Relaxed structures: Mo2GaC

In Mo2GaC, every Mo atom was replaced by Mn, W or Re. Each began in the structure of Mo2GaC, and the atoms and the lattice relaxed within its symmetry.

Mo2GaC (P63/mmc), relaxed in LDA (VASP):
{"group": "P6_3/mmc", "cell": {"a": 3.023, "c": 12.952}, "sites": [["C", "2a", 0, 0, 0], ["Ga", "2c", "1/3", "2/3", 0.25], ["Mo", "4f", "1/3", "2/3", 0.5895]]}

Mo2GaC (P63/mmc), relaxed in MS1 (VASP):
{"group": "P6_3/mmc", "cell": {"a": 3.055, "c": 13.034}, "sites": [["C", "2a", 0, 0, 0], ["Ga", "2c", "1/3", "2/3", 0.25], ["Mo", "4f", "1/3", "2/3", 0.5889]]}

Mn2GaC (P63/mmc), spin-polarized, relaxed in PBEsol (our DFT code):
{"group": "P6_3/mmc", "cell": {"a": 2.851, "c": 12.071}, "sites": [["C", "2a", 0, 0, 0], ["Ga", "2c", "1/3", "2/3", 0.25], ["Mn", "4f", "1/3", "2/3", 0.5851]]}

Mn2GaC (P63/mmc), spin-polarized, relaxed in LDA (VASP):
{"group": "P6_3/mmc", "cell": {"a": 2.817, "c": 11.941}, "sites": [["C", "2a", 0, 0, 0], ["Ga", "2c", "1/3", "2/3", 0.25], ["Mn", "4f", "1/3", "2/3", 0.5854]]}

Mn2GaC (P63/mmc), spin-polarized, relaxed in MS1 (VASP):
{"group": "P6_3/mmc", "cell": {"a": 2.871, "c": 12.526}, "sites": [["C", "2a", 0, 0, 0], ["Ga", "2c", "1/3", "2/3", 0.25], ["Mn", "4f", "1/3", "2/3", 0.5863]]}

Mn2GaC (P63/mmc), spin-polarized, relaxed in HSE06 (our DFT code):
{"group": "P6_3/mmc", "cell": {"a": 2.944, "c": 12.823}, "sites": [["C", "2a", 0, 0, 0], ["Ga", "2c", "1/3", "2/3", 0.25], ["Mn", "4f", "1/3", "2/3", 0.5859]]}

W2GaC (P63/mmc), relaxed in LDA (VASP):
{"group": "P6_3/mmc", "cell": {"a": 3.031, "c": 12.979}, "sites": [["C", "2a", 0, 0, 0], ["Ga", "2c", "1/3", "2/3", 0.25], ["W", "4f", "1/3", "2/3", 0.5902]]}

W2GaC (P63/mmc), relaxed in HSE06 (our DFT code):
{"group": "P6_3/mmc", "cell": {"a": 3.044, "c": 13.125}, "sites": [["C", "2a", 0, 0, 0], ["Ga", "2c", "1/3", "2/3", 0.25], ["W", "4f", "1/3", "2/3", 0.5888]]}

Re2GaC (P63/mmc), relaxed in LDA (VASP):
{"group": "P6_3/mmc", "cell": {"a": 2.846, "c": 13.898}, "sites": [["C", "2a", 0, 0, 0], ["Ga", "2c", "1/3", "2/3", 0.25], ["Re", "4f", "1/3", "2/3", 0.5974]]}

Re2GaC (P63/mmc), relaxed in MS1 (VASP):
{"group": "P6_3/mmc", "cell": {"a": 2.845, "c": 14.041}, "sites": [["C", "2a", 0, 0, 0], ["Ga", "2c", "1/3", "2/3", 0.25], ["Re", "4f", "1/3", "2/3", 0.5975]]}

Re2GaC (P63/mmc), relaxed in HSE06 (our DFT code):
{"group": "P6_3/mmc", "cell": {"a": 2.86, "c": 13.95}, "sites": [["C", "2a", 0, 0, 0], ["Ga", "2c", "1/3", "2/3", 0.25], ["Re", "4f", "1/3", "2/3", 0.595]]}

Mn2GaC (P63/mmc), held on the lattice of Mo2GaC, spin-polarized, relaxed in r2SCAN (our DFT code):
{"group": "P6_3/mmc", "cell": {"a": 3.059, "c": 13.069}, "sites": [["C", "2a", 0, 0, 0], ["Ga", "2c", "1/3", "2/3", 0.25], ["Mn", "4f", "1/3", "2/3", 0.5817]]}

Mn2GaC (P63/mmc), held on the lattice of Mo2GaC, spin-polarized, relaxed in PBEsol (our DFT code):
{"group": "P6_3/mmc", "cell": {"a": 3.034, "c": 13.061}, "sites": [["C", "2a", 0, 0, 0], ["Ga", "2c", "1/3", "2/3", 0.25], ["Mn", "4f", "1/3", "2/3", 0.5767]]}

Mn2GaC (P63/mmc), held on the lattice of Mo2GaC, spin-polarized, relaxed in LDA (VASP):
{"group": "P6_3/mmc", "cell": {"a": 3.023, "c": 12.946}, "sites": [["C", "2a", 0, 0, 0], ["Ga", "2c", "1/3", "2/3", 0.25], ["Mn", "4f", "1/3", "2/3", 0.5757]]}

Mn2GaC (P63/mmc), held on the lattice of Mo2GaC, spin-polarized, relaxed in MS1 (VASP):
{"group": "P6_3/mmc", "cell": {"a": 3.055, "c": 13.034}, "sites": [["C", "2a", 0, 0, 0], ["Ga", "2c", "1/3", "2/3", 0.25], ["Mn", "4f", "1/3", "2/3", 0.5814]]}

Mn2GaC (P63/mmc), held on the lattice of Mo2GaC, spin-polarized, relaxed in HSE06 (our DFT code):
{"group": "P6_3/mmc", "cell": {"a": 3.033, "c": 13.111}, "sites": [["C", "2a", 0, 0, 0], ["Ga", "2c", "1/3", "2/3", 0.25], ["Mn", "4f", "1/3", "2/3", 0.5856]]}
